Computed properties of WV3N4 (P-3m1)

This crystal was built from WMo3N4 (P-3m1; itself made from MoN by substitution) by replacing Mo by V.

How was it computed?
VASP relaxed the cell in PBEsol, with PBE PAW potentials (N, V_sv, W_sv), a 520 eV cutoff, Gaussian smearing of 0.1 eV. A copy was also relaxed with the machine-learned potential PET-OMat-S.

Computing times, on virtual CPUs of a shared server
Method | k-points | One run
PBEsol (VASP) | 15×15×3 | 2.6 min on 1 CPU
LAK (VASP) | 15×15×3 | 2.4 min on 4 CPUs
PET-OMat-S | n/a | under 1 s on 1 CPU
One run is the wall time to compute the 8-atom cell from scratch, at fixed geometry with those k-points, plus any analysis of its bands, orbitals and charges, which differs between methods.

The density of states is a broadened average over interpolated bands, and can be 20% or more from the value at the Fermi level itself.

Where are the atoms?
The crystal is trigonal, P-3m1 (No. 164), with a = 2.749 Å, c = 10.763 Å. Its sites are N 2d (2/3, 1/3, 0.3630), 2d (2/3, 1/3, 0.1229); V 2c (0, 0, 0.2428), 1a (0, 0, 0); W 1b (0, 0, 1/2).

What does the calculation predict?
Property | Method and value
Formation energy (eV/atom) | PBEsol gives −1.131, PET-OMat-S gives −0.963
Volume per atom (Å³) | PBEsol gives 8.80, PET-OMat-S gives 9.05
Bulk modulus (GPa) | PET-OMat-S gives 348
Density of states at E_F (states/eV per atom) | PBEsol gives 0.32

It has no band gap in PBEsol, and the states at the Fermi level are mainly V d.

What is known of its stability?
At 0 K, PET-OMat-S finds no imaginary vibration in a supercell of 32 atoms.